Relaxed structures: Sb2TiAlO6

Hydrostatic pressure was applied to Sb2TiAlO6. The atoms and the lattice relaxed at each pressure.

Sb2TiAlO6 (Pmm2), spin-polarized, unstable to distortion according to a learned potential, relaxed in PBE (SIESTA):
{"group": "Pmm2", "cell": {"a": 3.745, "b": 7.477, "c": 4.534}, "sites": [["Al", "1b", 0, 0.5, 0.5324], ["O", "1a", 0, 0, 0.1334], ["O", "1b", 0, 0.5, 0.1356], ["O", "1c", 0.5, 0, 0.6724], ["O", "1d", 0.5, 0.5, 0.6555], ["O", "2g", 0, 0.2591, 0.6672], ["Sb", "2h", 0.5, 0.2633, 0.9646], ["Ti", "1a", 0, 0, 0.523]]}

Sb2TiAlO6 (Pmm2), at 2.5 GPa, spin-polarized, relaxed in PBEsol (VASP):
{"group": "Pmm2", "cell": {"a": 3.668, "b": 7.335, "c": 4.392}, "sites": [["Al", "1b", 0, 0.5, 0.5357], ["O", "1a", 0, 0, 0.1199], ["O", "1b", 0, 0.5, 0.1339], ["O", "1c", 0.5, 0, 0.6779], ["O", "1d", 0.5, 0.5, 0.6601], ["O", "2g", 0, 0.2591, 0.6709], ["Sb", "2h", 0.5, 0.2615, 0.9629], ["Ti", "1a", 0, 0, 0.521]]}

Sb2TiAlO6 (Pmm2), at 2.5 GPa, spin-polarized, relaxed in PBE (SIESTA):
{"group": "Pmm2", "cell": {"a": 3.741, "b": 7.48, "c": 4.398}, "sites": [["Al", "1b", 0, 0.5, 0.5391], ["O", "1a", 0, 0, 0.1238], ["O", "1b", 0, 0.5, 0.1293], ["O", "1c", 0.5, 0, 0.6701], ["O", "1d", 0.5, 0.5, 0.6535], ["O", "2g", 0, 0.2585, 0.6648], ["Sb", "2h", 0.5, 0.2632, 0.9724], ["Ti", "1a", 0, 0, 0.5259]]}

Sb2TiAlO6 (Pmm2), at 5 GPa, spin-polarized, relaxed in PBEsol (VASP):
{"group": "Pmm2", "cell": {"a": 3.667, "b": 7.343, "c": 4.281}, "sites": [["Al", "1b", 0, 0.5, 0.5414], ["O", "1a", 0, 0, 0.112], ["O", "1b", 0, 0.5, 0.1289], ["O", "1c", 0.5, 0, 0.6757], ["O", "1d", 0.5, 0.5, 0.6589], ["O", "2g", 0, 0.2587, 0.669], ["Sb", "2h", 0.5, 0.2614, 0.9686], ["Ti", "1a", 0, 0, 0.5238]]}

Sb2TiAlO6 (Pmm2), at 5 GPa, spin-polarized, relaxed in PBE (SIESTA) (doubtful: it relaxed to a cell whose proportions differ from the given one's by over 8%):
{"group": "Pmm2", "cell": {"a": 3.798, "b": 7.641, "c": 4.059}, "sites": [["Al", "1b", 0, 0.5, 0.5657], ["O", "1a", 0, 0, 0.1067], ["O", "1b", 0, 0.5, 0.1139], ["O", "1c", 0.5, 0, 0.6586], ["O", "1d", 0.5, 0.5, 0.6467], ["O", "2g", 0, 0.2577, 0.6548], ["Sb", "2h", 0.5, 0.2639, 0.9855], ["Ti", "1a", 0, 0, 0.5439]]}

Sb2TiAlO6 (Pmm2), at 7.5 GPa, spin-polarized, relaxed in PBEsol (VASP):
{"group": "Pmm2", "cell": {"a": 3.69, "b": 7.405, "c": 4.11}, "sites": [["Al", "1b", 0, 0.5, 0.5534], ["O", "1a", 0, 0, 0.1027], ["O", "1b", 0, 0.5, 0.1211], ["O", "1c", 0.5, 0, 0.6703], ["O", "1d", 0.5, 0.5, 0.6563], ["O", "2g", 0, 0.2584, 0.6649], ["Sb", "2h", 0.5, 0.2618, 0.9751], ["Ti", "1a", 0, 0, 0.5323]]}

Sb2TiAlO6 (Pmm2), at 7.5 GPa, spin-polarized, relaxed in PBE (SIESTA):
{"group": "Pmm2", "cell": {"a": 3.797, "b": 7.639, "c": 3.979}, "sites": [["Al", "1b", 0, 0.5, 0.5722], ["O", "1a", 0, 0, 0.1017], ["O", "1b", 0, 0.5, 0.1103], ["O", "1c", 0.5, 0, 0.6553], ["O", "1d", 0.5, 0.5, 0.6435], ["O", "2g", 0, 0.2573, 0.6515], ["Sb", "2h", 0.5, 0.2637, 0.9911], ["Ti", "1a", 0, 0, 0.5479]]}
